Relaxed structures: SnGeSi2O8

One point defect at a time was put into SnGeSi2O8: O vacancy (next to 1 Ge, 1 O, 1 Si and 1 Sn); Ge-on-Si antisite (site 1 of 2). The perfect cell has 24 atoms. Its lattice was held, and the atoms relaxed.

A neutral O vacancy (next to 1 Ge, 1 O, 1 Si and 1 Sn) in SnGeSi2O8 (Cmm2), 24-atom cell, relaxed in PBEsol (VASP):
23
Lattice="6.139 0 0 0 -6.2755 0 -3.0695 3.1377 -5.7734" pbc="T T T"
Sn 3.069 -3.145 -5.757
O 3.069 -1.109 -5.706
O 3.069 1.137 -5.692
O 0 2.3 -5.68
Si 3.069 0.042 -4.286
O -1.812 -3.094 -4.159
O 1.812 -3.094 -4.159
O -1.233 0.029 -4.237
O 1.233 0.029 -4.237
Si 0 -3.255 -4.149
O 0 -1.902 -2.972
O 3.069 -1.214 -2.972
Si 0 0.037 -2.974
O 3.069 1.273 -2.977
O 0 -4.406 -2.903
Si 3.069 -3.045 -2.869
O 1.881 -3.06 -1.563
O 4.258 -3.06 -1.563
O 1.187 0.005 -1.629
O 4.952 0.005 -1.629
Ge 0 -3.082 -1.458
Ge 3.069 -0.015 -1.546
Sn 3.069 -3.867 -0.009

A neutral Ge-on-Si antisite (site 1 of 2) in SnGeSi2O8 (Cmm2), 24-atom cell, relaxed in PBEsol (VASP):
24
Lattice="6.139 0 0 0 -6.2755 0 -3.0695 3.1377 -5.7734" pbc="T T T"
Sn 3.069 -3.138 -5.767
Sn 0 0 -5.758
O 3.069 -1.114 -5.692
O 3.069 1.114 -5.692
Ge 0 -3.138 -4.267
Si 3.069 0 -4.264
O -1.861 -3.138 -4.168
O 1.861 -3.138 -4.168
O -1.247 0 -4.173
O 1.247 0 -4.173
O 3.069 -1.243 -2.962
O 3.069 1.243 -2.962
O 0 -4.425 -2.877
Si 3.069 -3.138 -2.9
O 0 -1.85 -2.877
Si 0 0 -2.899
O 1.872 -3.138 -1.608
O 4.267 -3.138 -1.608
O 1.2 0 -1.601
O 4.938 0 -1.601
Ge 0 -3.138 -1.475
Ge 3.069 0 -1.537
O 3.069 -5.137 -0.012
O 3.069 -1.138 -0.012
